Relaxed structures: Ga2AlAs3

In Ga2AlAs3, one Ga atom in 10 was replaced by Si or In. All runs used one cell of 30 atoms, in which the atoms and the lattice relaxed.

In substituting for Ga in Ga2AlAs3 (Imm2), 1 in 10, relaxed in PBEsol (GPAW):
30
Lattice="-6.0608 -6.0617 2.8548 6.061 -6.0616 2.8555 0.0004 8.0822 5.7103" pbc="T T T"
Al -0.014 0.003 0.029
Ga -2.013 -2.033 2.823
Ga -2.005 -6.057 2.892
Ga 2.022 -6.042 2.851
Ga 2.022 -2.035 2.863
As -4.044 -2.124 4.21
As -4.044 -6.094 4.284
As 0.02 -6.046 4.304
As 4.028 -6.045 4.293
As -0.013 -2.007 4.272
As 4.057 -2.005 4.265
As 0.003 2.017 4.281
Al -0.005 -8.094 5.678
Ga -4.038 -4.081 5.705
Al -0.01 -4.013 5.693
Ga 4.051 -4.013 5.697
In -4.042 0.001 5.71
Al 0.017 0.003 5.705
Ga 4.017 0.003 5.712
Al -0.009 4.018 5.718
As -2.018 -4.045 7.13
As 2.016 -3.93 7.072
As 2.013 0.024 7.139
As -2.015 4.015 7.137
As 2.018 4.045 7.128
As -1.92 -0.003 7.208
As 5.96 -0.003 7.218
Ga -2.008 -2.044 8.58
Ga 2.023 -1.986 8.572
As 0.003 -2.045 10.002
